Relaxed structures: Sc3InAlN5

Biaxial strain was applied to Sc3InAlN5 in the (110) plane. Positive strain is tensile. The atoms and the rest of the lattice relaxed, so that the only stress is the imposed one.

Sc3InAlN5 (I4mm), +1% biaxial strain in the (110) plane, relaxed in PBEsol (VASP):
{"group": "Fmm2", "cell": {"a": 4.427, "b": 4.499, "c": 22.455}, "sites": [["Al", "4a", 0, 0, 0.3988], ["In", "4a", 0, 0, 0.599], ["N", "4a", 0, 0, 0.099], ["N", "4a", 0, 0, 0.3064], ["N", "4a", 0, 0, 0.4894], ["N", "4a", 0, 0, 0.7053], ["N", "4a", 0, 0, 0.8991], ["Sc", "4a", 0, 0, 0.2043], ["Sc", "4a", 0, 0, 0.8054], ["Sc", "4a", 0, 0, 0.9933]]}

Sc3InAlN5 (I4mm), +2% biaxial strain in the (110) plane, relaxed in PBEsol (VASP):
{"group": "Fmm2", "cell": {"a": 4.4, "b": 4.544, "c": 22.677}, "sites": [["Al", "4a", 0, 0, 0.3987], ["In", "4a", 0, 0, 0.5992], ["N", "4a", 0, 0, 0.099], ["N", "4a", 0, 0, 0.3065], ["N", "4a", 0, 0, 0.4889], ["N", "4a", 0, 0, 0.7056], ["N", "4a", 0, 0, 0.899], ["Sc", "4a", 0, 0, 0.2047], ["Sc", "4a", 0, 0, 0.8056], ["Sc", "4a", 0, 0, 0.9928]]}

Sc3InAlN5 (I4mm), +3% biaxial strain in the (110) plane, relaxed in PBEsol (VASP):
{"group": "Fmm2", "cell": {"a": 4.375, "b": 4.588, "c": 22.9}, "sites": [["Al", "4a", 0, 0, 0.3987], ["In", "4a", 0, 0, 0.5994], ["N", "4a", 0, 0, 0.099], ["N", "4a", 0, 0, 0.3066], ["N", "4a", 0, 0, 0.4883], ["N", "4a", 0, 0, 0.706], ["N", "4a", 0, 0, 0.8988], ["Sc", "4a", 0, 0, 0.2052], ["Sc", "4a", 0, 0, 0.8059], ["Sc", "4a", 0, 0, 0.9922]]}

Sc3InAlN5 (I4mm), +3% biaxial strain in the (110) plane, other dimensions held, relaxed in PBEsol (VASP):
{"group": "Fmm2", "cell": {"a": 4.455, "b": 4.588, "c": 22.9}, "sites": [["Al", "4a", 0, 0, 0.3986], ["In", "4a", 0, 0, 0.5995], ["N", "4a", 0, 0, 0.0991], ["N", "4a", 0, 0, 0.3068], ["N", "4a", 0, 0, 0.4881], ["N", "4a", 0, 0, 0.7061], ["N", "4a", 0, 0, 0.8987], ["Sc", "4a", 0, 0, 0.2052], ["Sc", "4a", 0, 0, 0.806], ["Sc", "4a", 0, 0, 0.9919]]}
